Relaxed structures: La2PtPd3Al4

In La2PtPd3Al4, one Al atom in 16 (site 2 of 3) was replaced by Si, Ni or Ga. All runs used one cell of 40 atoms, in which the atoms and the lattice relaxed.

La2PtPd3Al4 (P-4m2), relaxed in r2SCAN:
{"group": "P-4m2", "cell": {"a": 4.389, "c": 10.214}, "sites": [["Al", "1c", 0.5, 0.5, 0.5], ["Al", "1d", 0, 0, 0.5], ["Al", "2g", 0, 0.5, 0.8784], ["La", "2g", 0, 0.5, 0.2472], ["Pd", "1a", 0, 0, 0], ["Pd", "2g", 0, 0.5, 0.6301], ["Pt", "1b", 0.5, 0.5, 0]]}

La2PtPd3Al4 (P-4m2), relaxed in PBEsol:
{"group": "P-4m2", "cell": {"a": 4.351, "c": 10.144}, "sites": [["Al", "1c", 0.5, 0.5, 0.5], ["Al", "1d", 0, 0, 0.5], ["Al", "2g", 0, 0.5, 0.8762], ["La", "2g", 0, 0.5, 0.2464], ["Pd", "1a", 0, 0, 0], ["Pd", "2g", 0, 0.5, 0.6296], ["Pt", "1b", 0.5, 0.5, 0]]}

La2PtPd3Al4 (P-4m2), relaxed in r2SCAN+rVV10:
{"group": "P-4m2", "cell": {"a": 4.372, "c": 10.188}, "sites": [["Al", "1c", 0.5, 0.5, 0.5], ["Al", "1d", 0, 0, 0.5], ["Al", "2g", 0, 0.5, 0.8779], ["La", "2g", 0, 0.5, 0.2471], ["Pd", "1a", 0, 0, 0], ["Pd", "2g", 0, 0.5, 0.6302], ["Pt", "1b", 0.5, 0.5, 0]]}

Si substituting for Al (site 2 of 3) in La2PtPd3Al4 (P-4m2), 1 in 16, relaxed in r2SCAN:
{"group": "I-4m2", "cell": {"a": 8.786, "c": 20.301}, "sites": [["Al", "2b", 0, 0, 0.5], ["Al", "4f", 0, 0.5, 0.0021], ["Al", "8g", 0.2467, 0.2467, 0.5], ["Al", "8i", 0, 0.2505, 0.6894], ["Al", "8i", 0, 0.2508, 0.1884], ["La", "8i", 0, 0.2462, 0.8757], ["La", "8i", 0, 0.2513, 0.3732], ["Pd", "2c", 0, 0.5, 0.25], ["Pd", "2d", 0, 0.5, 0.75], ["Pd", "4e", 0, 0, 0.2495], ["Pd", "8i", 0, 0.2443, 0.0629], ["Pd", "8i", 0, 0.2511, 0.5652], ["Pt", "8h", 0.2499, 0.2501, 0.25], ["Si", "2a", 0, 0, 0]]}

Si substituting for Al (site 2 of 3) in La2PtPd3Al4 (P-4m2), 1 in 16, relaxed in PBEsol:
{"group": "I-4m2", "cell": {"a": 8.712, "c": 20.156}, "sites": [["Al", "2b", 0, 0, 0.5], ["Al", "4f", 0, 0.5, 0.0024], ["Al", "8g", 0.2474, 0.2474, 0.5], ["Al", "8i", 0, 0.2505, 0.6883], ["Al", "8i", 0, 0.251, 0.1873], ["La", "8i", 0, 0.2464, 0.8753], ["La", "8i", 0, 0.251, 0.3729], ["Pd", "2c", 0, 0.5, 0.25], ["Pd", "2d", 0, 0.5, 0.75], ["Pd", "4e", 0, 0, 0.2495], ["Pd", "8i", 0, 0.2436, 0.0628], ["Pd", "8i", 0, 0.2513, 0.5648], ["Pt", "8h", 0.2498, 0.2502, 0.25], ["Si", "2a", 0, 0, 0]]}

Si substituting for Al (site 2 of 3) in La2PtPd3Al4 (P-4m2), 1 in 16, relaxed in r2SCAN+rVV10:
{"group": "I-4m2", "cell": {"a": 8.751, "c": 20.249}, "sites": [["Al", "2b", 0, 0, 0.5], ["Al", "4f", 0, 0.5, 0.0022], ["Al", "8g", 0.2469, 0.2469, 0.5], ["Al", "8i", 0, 0.2505, 0.6891], ["Al", "8i", 0, 0.2508, 0.1881], ["La", "8i", 0, 0.2464, 0.8756], ["La", "8i", 0, 0.2512, 0.3731], ["Pd", "2c", 0, 0.5, 0.25], ["Pd", "2d", 0, 0.5, 0.75], ["Pd", "4e", 0, 0, 0.2495], ["Pd", "8i", 0, 0.2443, 0.063], ["Pd", "8i", 0, 0.2512, 0.5652], ["Pt", "8h", 0.2499, 0.2501, 0.25], ["Si", "2a", 0, 0, 0]]}

Ni substituting for Al (site 2 of 3) in La2PtPd3Al4 (P-4m2), 1 in 16, relaxed in r2SCAN:
{"group": "I-4m2", "cell": {"a": 8.743, "c": 20.456}, "sites": [["Al", "2b", 0, 0, 0.5], ["Al", "4f", 0, 0.5, 0.0006], ["Al", "8g", 0.2487, 0.2487, 0], ["Al", "8i", 0, 0.2491, 0.1898], ["Al", "8i", 0, 0.2516, 0.6884], ["La", "8i", 0, 0.2446, 0.8761], ["La", "8i", 0, 0.25, 0.3735], ["Ni", "2a", 0, 0, 0], ["Pd", "2c", 0, 0.5, 0.25], ["Pd", "2d", 0, 0.5, 0.75], ["Pd", "4e", 0, 0, 0.2503], ["Pd", "8i", 0, 0.2507, 0.0654], ["Pd", "8i", 0, 0.2512, 0.5642], ["Pt", "8h", 0.2494, 0.2506, 0.75]]}

Ni substituting for Al (site 2 of 3) in La2PtPd3Al4 (P-4m2), 1 in 16, relaxed in PBEsol:
{"group": "I-4m2", "cell": {"a": 8.659, "c": 20.352}, "sites": [["Al", "2b", 0, 0, 0.5], ["Al", "4f", 0, 0.5, 0.0012], ["Al", "8g", 0.2474, 0.2474, 0], ["Al", "8i", 0, 0.2493, 0.1889], ["Al", "8i", 0, 0.2518, 0.687], ["La", "8i", 0, 0.2444, 0.876], ["La", "8i", 0, 0.2502, 0.3733], ["Ni", "2a", 0, 0, 0], ["Pd", "2c", 0, 0.5, 0.25], ["Pd", "2d", 0, 0.5, 0.75], ["Pd", "4e", 0, 0, 0.2506], ["Pd", "8i", 0, 0.2501, 0.0659], ["Pd", "8i", 0, 0.2514, 0.5638], ["Pt", "8h", 0.2491, 0.2509, 0.75]]}

Ni substituting for Al (site 2 of 3) in La2PtPd3Al4 (P-4m2), 1 in 16, relaxed in r2SCAN+rVV10:
{"group": "I-4m2", "cell": {"a": 8.707, "c": 20.405}, "sites": [["Al", "2b", 0, 0, 0.5], ["Al", "4f", 0, 0.5, 0.0007], ["Al", "8g", 0.2486, 0.2486, 0], ["Al", "8i", 0, 0.2491, 0.1895], ["Al", "8i", 0, 0.2517, 0.6881], ["La", "8i", 0, 0.2447, 0.8761], ["La", "8i", 0, 0.25, 0.3735], ["Ni", "2a", 0, 0, 0], ["Pd", "2c", 0, 0.5, 0.25], ["Pd", "2d", 0, 0.5, 0.75], ["Pd", "4e", 0, 0, 0.2504], ["Pd", "8i", 0, 0.2502, 0.0655], ["Pd", "8i", 0, 0.2512, 0.5642], ["Pt", "8h", 0.2493, 0.2507, 0.75]]}

Ga substituting for Al (site 2 of 3) in La2PtPd3Al4 (P-4m2), 1 in 16, relaxed in r2SCAN:
{"group": "I-4m2", "cell": {"a": 8.787, "c": 20.383}, "sites": [["Al", "2b", 0, 0, 0.5], ["Al", "4f", 0, 0.5, 0.0002], ["Al", "8g", 0.2483, 0.2483, 0.5], ["Al", "8i", 0, 0.25, 0.1893], ["Al", "8i", 0, 0.2503, 0.6893], ["Ga", "2a", 0, 0, 0], ["La", "8i", 0, 0.2482, 0.8744], ["La", "8i", 0, 0.2506, 0.3734], ["Pd", "2c", 0, 0.5, 0.25], ["Pd", "2d", 0, 0.5, 0.75], ["Pd", "4e", 0, 0, 0.2499], ["Pd", "8i", 0, 0.2504, 0.5652], ["Pd", "8i", 0, 0.2514, 0.065], ["Pt", "8h", 0.2499, 0.2501, 0.75]]}

Ga substituting for Al (site 2 of 3) in La2PtPd3Al4 (P-4m2), 1 in 16, relaxed in PBEsol:
{"group": "I-4m2", "cell": {"a": 8.71, "c": 20.249}, "sites": [["Al", "2b", 0, 0, 0.5], ["Al", "4f", 0, 0.5, 0.0002], ["Al", "8g", 0.2489, 0.2489, 0.5], ["Al", "8i", 0, 0.25, 0.1882], ["Al", "8i", 0, 0.2503, 0.6881], ["Ga", "2a", 0, 0, 0], ["La", "8i", 0, 0.2482, 0.8741], ["La", "8i", 0, 0.2507, 0.3732], ["Pd", "2c", 0, 0.5, 0.25], ["Pd", "2d", 0, 0.5, 0.75], ["Pd", "4e", 0, 0, 0.2499], ["Pd", "8i", 0, 0.2504, 0.5649], ["Pd", "8i", 0, 0.2512, 0.0648], ["Pt", "8h", 0.2499, 0.2501, 0.75]]}

Ga substituting for Al (site 2 of 3) in La2PtPd3Al4 (P-4m2), 1 in 16, relaxed in r2SCAN+rVV10:
{"group": "I-4m2", "cell": {"a": 8.751, "c": 20.331}, "sites": [["Al", "2b", 0, 0, 0.5], ["Al", "4f", 0, 0.5, 0.0002], ["Al", "8g", 0.2485, 0.2485, 0.5], ["Al", "8i", 0, 0.25, 0.189], ["Al", "8i", 0, 0.2503, 0.689], ["Ga", "2a", 0, 0, 0], ["La", "8i", 0, 0.2482, 0.8743], ["La", "8i", 0, 0.2506, 0.3734], ["Pd", "2c", 0, 0.5, 0.25], ["Pd", "2d", 0, 0.5, 0.75], ["Pd", "4e", 0, 0, 0.2499], ["Pd", "8i", 0, 0.2505, 0.5652], ["Pd", "8i", 0, 0.2512, 0.065], ["Pt", "8h", 0.2499, 0.2501, 0.75]]}
